Relaxed structures: La2Ni4AlP3

In La2Ni4AlP3, one Al atom in 4 was replaced by Zn, Ga or Hg. All runs used one cell of 40 atoms, in which the atoms and the lattice relaxed.

La2Ni4AlP3 (P-4m2), relaxed in r2SCAN+rVV10+SOC:
{"group": "P-4m2", "cell": {"a": 4.008, "c": 9.633}, "sites": [["Al", "1c", 0.5, 0.5, 0.5], ["La", "2g", 0, 0.5, 0.7579], ["Ni", "1a", 0, 0, 0], ["Ni", "1b", 0.5, 0.5, 0], ["Ni", "2g", 0, 0.5, 0.3703], ["P", "1d", 0, 0, 0.5], ["P", "2g", 0, 0.5, 0.1258]]}

La2Ni4AlP3 (P-4m2), relaxed in HSE06:
{"group": "P-4m2", "cell": {"a": 4.019, "c": 9.597}, "sites": [["Al", "1c", 0.5, 0.5, 0.5], ["La", "2g", 0, 0.5, 0.7603], ["Ni", "1a", 0, 0, 0], ["Ni", "1b", 0.5, 0.5, 0], ["Ni", "2g", 0, 0.5, 0.3724], ["P", "1d", 0, 0, 0.5], ["P", "2g", 0, 0.5, 0.1253]]}

Zn substituting for Al in La2Ni4AlP3 (P-4m2), 1 in 4, relaxed in r2SCAN:
{"group": "I-4m2", "cell": {"a": 8.061, "c": 19.222}, "sites": [["Al", "2c", 0, 0.5, 0.25], ["Al", "4e", 0, 0, 0.251], ["La", "8i", 0, 0.2496, 0.1205], ["La", "8i", 0, 0.2509, 0.6216], ["Ni", "2a", 0, 0, 0], ["Ni", "2b", 0, 0, 0.5], ["Ni", "4f", 0, 0.5, 0.5001], ["Ni", "8g", 0.2495, 0.2495, 0.5], ["Ni", "8i", 0, 0.2475, 0.814], ["Ni", "8i", 0, 0.2509, 0.315], ["P", "8h", 0.2478, 0.2522, 0.25], ["P", "8i", 0, 0.2493, 0.4372], ["P", "8i", 0, 0.2505, 0.937], ["Zn", "2d", 0, 0.5, 0.75]]}

Zn substituting for Al in La2Ni4AlP3 (P-4m2), 1 in 4, relaxed in PBEsol:
{"group": "I-4m2", "cell": {"a": 7.991, "c": 19.042}, "sites": [["Al", "2c", 0, 0.5, 0.25], ["Al", "4e", 0, 0, 0.2509], ["La", "8i", 0, 0.2496, 0.1204], ["La", "8i", 0, 0.2511, 0.6215], ["Ni", "2a", 0, 0, 0], ["Ni", "2b", 0, 0, 0.5], ["Ni", "4f", 0, 0.5, 0.5001], ["Ni", "8g", 0.2497, 0.2497, 0.5], ["Ni", "8i", 0, 0.2478, 0.8147], ["Ni", "8i", 0, 0.2508, 0.3155], ["P", "8h", 0.2483, 0.2517, 0.25], ["P", "8i", 0, 0.2493, 0.4369], ["P", "8i", 0, 0.2502, 0.9367], ["Zn", "2d", 0, 0.5, 0.75]]}

Zn substituting for Al in La2Ni4AlP3 (P-4m2), 1 in 4, relaxed in r2SCAN+rVV10+SOC:
{"group": "I-4m2", "cell": {"a": 8.035, "c": 19.159}, "sites": [["Al", "2c", 0, 0.5, 0.25], ["Al", "4e", 0, 0, 0.251], ["La", "8i", 0, 0.2496, 0.1206], ["La", "8i", 0, 0.251, 0.6217], ["Ni", "2a", 0, 0, 0], ["Ni", "2b", 0, 0, 0.5], ["Ni", "4f", 0, 0.5, 0.5001], ["Ni", "8g", 0.2495, 0.2495, 0.5], ["Ni", "8i", 0, 0.2477, 0.8141], ["Ni", "8i", 0, 0.2509, 0.3151], ["P", "8h", 0.2479, 0.2521, 0.25], ["P", "8i", 0, 0.2493, 0.4371], ["P", "8i", 0, 0.2505, 0.9369], ["Zn", "2d", 0, 0.5, 0.75]]}

Zn substituting for Al in La2Ni4AlP3 (P-4m2), 1 in 4, relaxed in HSE06:
{"group": "I-4m2", "cell": {"a": 8.064, "c": 19.073}, "sites": [["Al", "2c", 0, 0.5, 0.25], ["Al", "4e", 0, 0, 0.2515], ["La", "8i", 0, 0.2498, 0.1192], ["La", "8i", 0, 0.2508, 0.6202], ["Ni", "2a", 0, 0, 0], ["Ni", "2b", 0, 0, 0.5], ["Ni", "4f", 0, 0.5, 0.5002], ["Ni", "8g", 0.2494, 0.2494, 0.5], ["Ni", "8i", 0, 0.2461, 0.8129], ["Ni", "8i", 0, 0.2511, 0.3142], ["P", "8h", 0.2478, 0.2522, 0.25], ["P", "8i", 0, 0.2491, 0.4375], ["P", "8i", 0, 0.2502, 0.9371], ["Zn", "2d", 0, 0.5, 0.75]]}

Ga substituting for Al in La2Ni4AlP3 (P-4m2), 1 in 4, relaxed in r2SCAN:
{"group": "I-4m2", "cell": {"a": 8.058, "c": 19.265}, "sites": [["Al", "2c", 0, 0.5, 0.25], ["Al", "4e", 0, 0, 0.2502], ["Ga", "2d", 0, 0.5, 0.75], ["La", "8i", 0, 0.2495, 0.1205], ["La", "8i", 0, 0.2513, 0.622], ["Ni", "2a", 0, 0, 0], ["Ni", "2b", 0, 0, 0.5], ["Ni", "4f", 0, 0.5, 0.5002], ["Ni", "8g", 0.2491, 0.2491, 0.5], ["Ni", "8i", 0, 0.249, 0.8138], ["Ni", "8i", 0, 0.2507, 0.315], ["P", "8h", 0.2461, 0.2539, 0.25], ["P", "8i", 0, 0.2493, 0.4371], ["P", "8i", 0, 0.2502, 0.9372]]}

Ga substituting for Al in La2Ni4AlP3 (P-4m2), 1 in 4, relaxed in PBEsol:
{"group": "I-4m2", "cell": {"a": 7.987, "c": 19.088}, "sites": [["Al", "2c", 0, 0.5, 0.25], ["Al", "4e", 0, 0, 0.2501], ["Ga", "2d", 0, 0.5, 0.75], ["La", "8i", 0, 0.2496, 0.1205], ["La", "8i", 0, 0.2513, 0.6217], ["Ni", "2a", 0, 0, 0], ["Ni", "2b", 0, 0, 0.5], ["Ni", "4f", 0, 0.5, 0.5002], ["Ni", "8g", 0.2495, 0.2495, 0.5], ["Ni", "8i", 0, 0.2493, 0.8147], ["Ni", "8i", 0, 0.2506, 0.3155], ["P", "8h", 0.2468, 0.2532, 0.25], ["P", "8i", 0, 0.2494, 0.4369], ["P", "8i", 0, 0.2501, 0.9368]]}

Ga substituting for Al in La2Ni4AlP3 (P-4m2), 1 in 4, relaxed in r2SCAN+rVV10+SOC:
{"group": "I-4m2", "cell": {"a": 8.032, "c": 19.201}, "sites": [["Al", "2c", 0, 0.5, 0.25], ["Al", "4e", 0, 0, 0.2502], ["Ga", "2d", 0, 0.5, 0.75], ["La", "8i", 0, 0.2495, 0.1206], ["La", "8i", 0, 0.2513, 0.622], ["Ni", "2a", 0, 0, 0], ["Ni", "2b", 0, 0, 0.5], ["Ni", "4f", 0, 0.5, 0.5002], ["Ni", "8g", 0.2492, 0.2492, 0.5], ["Ni", "8i", 0, 0.2491, 0.814], ["Ni", "8i", 0, 0.2507, 0.3152], ["P", "8h", 0.2462, 0.2538, 0.25], ["P", "8i", 0, 0.2493, 0.437], ["P", "8i", 0, 0.2502, 0.937]]}

Ga substituting for Al in La2Ni4AlP3 (P-4m2), 1 in 4, relaxed in HSE06:
{"group": "I-4m2", "cell": {"a": 8.055, "c": 19.127}, "sites": [["Al", "2c", 0, 0.5, 0.25], ["Al", "4e", 0, 0, 0.2503], ["Ga", "2d", 0, 0.5, 0.75], ["La", "8i", 0, 0.2496, 0.1195], ["La", "8i", 0, 0.2514, 0.6207], ["Ni", "2a", 0, 0, 0], ["Ni", "2b", 0, 0, 0.5], ["Ni", "4f", 0, 0.5, 0.5002], ["Ni", "8g", 0.2492, 0.2492, 0.5], ["Ni", "8i", 0, 0.2486, 0.8129], ["Ni", "8i", 0, 0.2507, 0.3142], ["P", "8h", 0.2467, 0.2533, 0.25], ["P", "8i", 0, 0.2494, 0.4374], ["P", "8i", 0, 0.25, 0.9374]]}

Hg substituting for Al in La2Ni4AlP3 (P-4m2), 1 in 4, relaxed in r2SCAN:
{"group": "I-4m2", "cell": {"a": 8.1, "c": 19.314}, "sites": [["Al", "2c", 0, 0.5, 0.25], ["Al", "4e", 0, 0, 0.2521], ["Hg", "2d", 0, 0.5, 0.75], ["La", "8i", 0, 0.2492, 0.6197], ["La", "8i", 0, 0.2499, 0.1193], ["Ni", "2a", 0, 0, 0], ["Ni", "2b", 0, 0, 0.5], ["Ni", "4f", 0, 0.5, 0.5006], ["Ni", "8g", 0.2499, 0.2499, 0.5], ["Ni", "8i", 0, 0.237, 0.817], ["Ni", "8i", 0, 0.252, 0.316], ["P", "8h", 0.2407, 0.2593, 0.25], ["P", "8i", 0, 0.2493, 0.4378], ["P", "8i", 0, 0.2496, 0.9375]]}

Hg substituting for Al in La2Ni4AlP3 (P-4m2), 1 in 4, relaxed in PBEsol:
{"group": "I-4m2", "cell": {"a": 8.018, "c": 19.175}, "sites": [["Al", "2c", 0, 0.5, 0.25], ["Al", "4e", 0, 0, 0.2522], ["Hg", "2d", 0, 0.5, 0.75], ["La", "8i", 0, 0.2499, 0.6197], ["La", "8i", 0, 0.25, 0.1193], ["Ni", "2a", 0, 0, 0], ["Ni", "2b", 0, 0, 0.5], ["Ni", "4f", 0, 0.5, 0.5004], ["Ni", "8g", 0.2498, 0.2498, 0.5], ["Ni", "8i", 0, 0.2372, 0.8178], ["Ni", "8i", 0, 0.2517, 0.3166], ["P", "8h", 0.2421, 0.2579, 0.25], ["P", "8i", 0, 0.2493, 0.4374], ["P", "8i", 0, 0.2493, 0.9374]]}

Hg substituting for Al in La2Ni4AlP3 (P-4m2), 1 in 4, relaxed in r2SCAN+rVV10+SOC:
{"group": "I-4m2", "cell": {"a": 8.072, "c": 19.245}, "sites": [["Al", "2c", 0, 0.5, 0.25], ["Al", "4e", 0, 0, 0.252], ["Hg", "2d", 0, 0.5, 0.75], ["La", "8i", 0, 0.2496, 0.62], ["La", "8i", 0, 0.2499, 0.1194], ["Ni", "2a", 0, 0, 0], ["Ni", "2b", 0, 0, 0.5], ["Ni", "4f", 0, 0.5, 0.5006], ["Ni", "8g", 0.2498, 0.2498, 0.5], ["Ni", "8i", 0, 0.2376, 0.8169], ["Ni", "8i", 0, 0.2519, 0.3161], ["P", "8h", 0.2411, 0.2589, 0.25], ["P", "8i", 0, 0.2492, 0.4376], ["P", "8i", 0, 0.2496, 0.9374]]}

Hg substituting for Al in La2Ni4AlP3 (P-4m2), 1 in 4, relaxed in HSE06:
{"group": "I-4m2", "cell": {"a": 8.095, "c": 19.178}, "sites": [["Al", "2c", 0, 0.5, 0.25], ["Al", "4e", 0, 0, 0.2528], ["Hg", "2d", 0, 0.5, 0.75], ["La", "8i", 0, 0.2495, 0.6183], ["La", "8i", 0, 0.2503, 0.1181], ["Ni", "2a", 0, 0, 0], ["Ni", "2b", 0, 0, 0.5], ["Ni", "4f", 0, 0.5, 0.5006], ["Ni", "8g", 0.2499, 0.2499, 0.5], ["Ni", "8i", 0, 0.2357, 0.8155], ["Ni", "8i", 0, 0.252, 0.3154], ["P", "8h", 0.2418, 0.2582, 0.25], ["P", "8i", 0, 0.249, 0.4382], ["P", "8i", 0, 0.2491, 0.9376]]}
